Relaxed structures from a DFT study of I on P's site in InP (F-43m)

They can include metastable forms and reference structures, such as a clean host or a free molecule. Learned potentials proposed many of the starting structures, and made any amorphous part.

A periodic cell (IIn27P26, charge +2), relaxed in DD-RSH-CAM:
54
Lattice="-8.8286 0 8.8286 0 8.8286 8.8286 -8.8286 8.8286 0" pbc="T T T"
In -5.875 2.95 2.949
In -0.237 3.197 3.18
In -5.638 8.594 3.189
P -4.404 4.414 4.421
P -7.391 7.331 4.437
P -10.313 10.262 4.433
In -11.771 5.902 5.883
In -5.885 5.882 5.886
In -8.809 8.848 5.923
In -2.939 8.824 5.886
In -11.767 11.766 5.885
In -5.893 11.763 5.933
In -8.822 14.71 5.886
P -7.407 4.435 7.332
P -13.221 10.263 7.338
P -4.404 7.343 7.353
P -10.304 7.366 7.351
P -7.351 10.299 7.383
P -10.302 13.242 7.352
In -5.648 3.195 8.587
In -0.243 8.599 8.58
In -8.82 5.939 8.832
In -11.734 8.847 8.844
In -5.875 8.82 8.821
In -8.834 11.778 8.823
In -2.988 11.766 8.834
In -11.767 14.71 8.832
In -5.901 14.682 8.844
P -10.319 4.435 10.247
P -13.217 7.33 10.265
P -7.354 7.377 10.3
I -16.179 10.266 10.305
P -10.274 10.297 10.303
P -4.434 10.3 10.296
P -7.352 13.216 10.3
P -13.218 13.262 10.348
P -10.318 16.162 10.336
In -11.767 5.881 11.768
In -5.892 5.936 11.762
In -8.834 8.82 11.779
In -2.976 8.848 11.754
In -11.724 11.764 11.761
In -8.809 14.681 11.752
P -10.301 7.343 13.249
P -7.357 10.299 13.218
P -10.302 13.259 13.242
P -13.236 16.195 13.244
P -13.212 10.345 13.271
P -16.133 13.262 13.266
In -5.898 8.847 14.675
In -8.819 11.767 14.661
P -10.323 10.35 16.156
P -13.239 13.258 16.182
P -16.146 16.162 16.163

A periodic cell (IIn27P26, charge +1, net moment 1 μB), relaxed in DD-RSH-CAM:
54
Lattice="-8.8286 0 8.8286 0 8.8286 8.8286 -8.8286 8.8286 0" pbc="T T T"
In -5.875 2.967 2.95
In -0.197 3.148 3.118
In -5.697 8.65 3.129
P -4.4 4.429 4.424
P -7.385 7.34 4.431
P -10.312 10.284 4.436
In -11.77 5.89 5.882
In -5.878 5.902 5.894
In -2.914 8.816 5.909
In -8.811 8.853 5.913
In -11.756 11.79 5.897
In -5.879 11.758 5.918
P -7.403 4.441 7.326
P -10.305 7.37 7.348
P -13.219 10.284 7.338
P -4.41 7.348 7.373
P -7.347 10.303 7.38
P -10.294 13.256 7.363
In -0.561 8.246 8.269
In -5.709 3.146 8.623
In -8.823 5.934 8.829
In -5.874 8.83 8.833
In -11.743 8.852 8.84
In -8.832 11.784 8.822
In -2.979 11.77 8.829
In -5.893 14.692 8.827
In -11.778 14.704 8.857
I -16.316 10.151 10.165
P -10.324 4.441 10.252
P -13.223 7.34 10.269
P -7.351 7.371 10.303
P -10.276 10.302 10.304
P -4.426 10.309 10.31
P -13.245 13.226 10.346
P -7.353 13.235 10.299
P -10.359 16.146 10.391
In -11.759 5.902 11.774
In -5.886 5.918 11.768
In -8.822 8.831 11.777
In -2.975 8.847 11.782
In -11.739 11.755 11.774
In -8.825 14.69 11.761
P -10.28 7.348 13.24
P -7.344 10.307 13.226
P -16.135 13.23 13.242
P -10.302 13.246 13.24
P -13.234 16.187 13.247
P -13.214 10.314 13.271
In -5.873 8.845 14.677
In -8.826 11.769 14.672
In -17.629 14.706 14.707
P -16.094 16.148 16.126
P -10.32 10.383 16.162
P -13.239 13.247 16.183

A periodic cell (IIn27P26), relaxed in DD-RSH-CAM:
54
Lattice="-8.8286 0 8.8286 0 8.8286 8.8286 -8.8286 8.8286 0" pbc="T T T"
In -5.877 2.988 2.946
In -2.978 0.026 2.96
In -0.173 3.131 3.089
In -5.702 8.691 3.125
P -4.397 4.448 4.428
P -7.383 7.351 4.418
P -10.311 10.3 4.431
In -5.866 0.024 5.848
In -5.885 5.919 5.9
In -8.81 8.859 5.905
In -5.851 11.738 5.907
In -11.749 11.802 5.903
In -2.816 8.763 6.004
P -7.4 4.445 7.323
P -10.307 7.377 7.348
P -13.222 10.3 7.339
P -4.437 7.338 7.399
P -7.349 10.314 7.38
P -10.297 13.271 7.36
In -0.746 8.028 8.085
In -5.739 3.13 8.646
In -8.824 5.932 8.829
In -5.882 8.839 8.838
In -11.751 8.86 8.843
In -8.84 11.799 8.814
In -11.782 14.712 8.891
I -16.364 10.097 10.117
P -10.325 4.444 10.256
P -13.236 7.352 10.273
P -7.347 7.37 10.305
P -10.276 10.314 10.304
P -4.425 10.327 10.307
P -7.357 13.255 10.294
P -13.252 13.201 10.361
P -10.364 16.176 10.419
In -11.754 5.917 11.768
In -5.882 5.91 11.773
In -8.812 8.842 11.768
In -11.75 11.736 11.803
In -8.848 14.71 11.754
P -10.252 7.34 13.209
P -7.343 10.328 13.228
P -16.122 13.206 13.236
P -10.301 13.246 13.234
P -13.234 16.193 13.249
P -13.156 10.258 13.329
In -8.846 11.779 14.688
In -17.599 14.716 14.703
In -11.773 14.714 14.708
P -16.068 16.177 16.121
P -10.248 10.417 16.234
P -13.244 13.249 16.183
In -11.791 11.781 17.636
In -14.726 14.713 17.633

A periodic cell (IIn27P26, charge -2), relaxed in DD-RSH-CAM:
54
Lattice="-8.8286 0 8.8286 0 8.8286 8.8286 -8.8286 8.8286 0" pbc="T T T"
In -0.462 0.662 0.652
In -8.749 11.298 2.862
In -6.551 9.506 3.423
P -4.377 4.428 4.36
P -7.443 7.33 4.435
P -10.362 10.192 4.465
In -2.843 2.993 5.781
In -5.857 5.933 5.785
In -8.918 8.746 5.969
P -13.053 10.25 7.178
P -7.352 4.456 7.27
P -4.4 7.349 7.332
P -7.361 10.287 7.314
P -10.25 13.258 7.315
P -10.331 7.254 7.432
In -5.471 3.268 8.412
In -11.759 3.014 8.809
In -2.859 5.929 8.79
In -14.721 6.037 8.838
In -5.867 8.854 8.801
In -8.818 11.771 8.81
In -8.82 5.817 8.889
In -11.834 8.724 8.903
I -15.232 9.655 9.382
P -7.335 7.357 10.275
P -10.286 10.261 10.265
P -4.379 10.288 10.296
P -7.341 13.247 10.276
P -13.162 13.287 10.295
P -10.176 4.28 10.375
P -10.339 16.158 10.372
P -13.298 7.387 10.473
In -11.719 5.858 11.631
In -5.951 5.823 11.767
In -8.837 8.801 11.78
In -11.762 11.71 11.753
In -5.875 11.772 11.752
In -8.842 14.666 11.768
In -11.868 17.574 11.852
P -16.263 13.121 13.129
P -10.27 7.268 13.216
P -7.32 10.261 13.23
P -10.3 13.191 13.242
P -13.202 10.311 13.302
P -13.322 16.087 13.281
In -11.719 8.772 14.656
In -8.814 11.709 14.699
In -14.699 11.85 14.704
In -17.514 14.701 14.678
In -11.784 14.657 14.725
In -14.786 17.564 14.787
P -10.356 10.304 16.142
P -13.293 13.283 16.238
P -16.357 16.237 16.262

A periodic cell (IIn27P26, charge -1, net moment 1 μB), relaxed in DD-RSH-CAM:
54
Lattice="-8.8286 0 8.8286 0 8.8286 8.8286 -8.8286 8.8286 0" pbc="T T T"
In -5.877 2.955 2.932
In -8.671 11.354 2.92
In -6.615 9.505 3.497
P -4.372 4.438 4.355
P -7.478 7.328 4.44
P -10.352 10.227 4.448
In -2.862 2.992 5.788
In -5.848 5.956 5.77
In -14.752 8.809 5.953
In -8.945 8.761 5.976
P -7.363 4.475 7.238
P -13.055 10.27 7.228
P -4.409 7.366 7.335
P -7.383 10.305 7.317
P -10.282 13.265 7.342
P -10.331 7.266 7.446
In -5.502 3.296 8.408
In -2.908 5.925 8.817
In -5.902 8.855 8.795
In -8.83 11.778 8.821
In -11.728 2.961 8.856
In -8.808 5.813 8.879
In -14.638 6.01 8.935
In -11.832 8.714 8.93
In -0.225 8.877 8.854
I -15.181 9.696 9.523
P -7.353 7.36 10.282
P -10.305 10.274 10.273
P -4.415 10.29 10.288
P -13.217 13.303 10.313
P -7.34 13.253 10.28
P -10.102 4.208 10.367
P -10.357 16.169 10.378
P -13.249 7.382 10.538
In -11.669 5.799 11.627
In -11.791 11.727 11.739
In -5.965 5.868 11.802
In -8.849 8.812 11.77
In -3.035 8.809 11.835
In -8.855 14.658 11.76
P -10.295 7.292 13.206
P -7.328 10.266 13.222
P -16.259 13.189 13.208
P -10.342 13.214 13.237
P -13.258 10.352 13.285
P -13.304 16.132 13.289
In -11.781 8.794 14.617
In -8.82 11.739 14.656
In -14.703 11.881 14.749
In -17.604 14.722 14.697
In -11.798 14.681 14.748
P -10.367 10.321 16.096
P -13.256 13.266 16.28
P -16.262 16.179 16.255
